Relaxed structures: Bi2O3

In Bi2O3, every Bi atom was replaced by As or Sb. Each began in the structure of Bi2O3, and the atoms and the lattice relaxed within its symmetry.

Bi2O3 (Pccn), relaxed in PBEsol (GPAW) (doubtful):
{"group": "Pccn", "cell": {"a": 4.975, "b": 12.624, "c": 5.583}, "sites": [["Bi", "8e", 0.0358, 0.1262, 0.1818], ["O", "4c", 0.25, 0.25, 0.4816], ["O", "8e", 0.1137, 0.0584, 0.8267]]}

As2O3 (Pccn), relaxed in PBEsol (GPAW) (doubtful):
{"group": "Pccn", "cell": {"a": 4.876, "b": 12.376, "c": 5.151}, "sites": [["As", "8e", 0.0722, 0.1305, 0.1639], ["O", "4c", 0.25, 0.25, 0.0286], ["O", "8e", 0.1479, 0.0667, 0.8491]]}
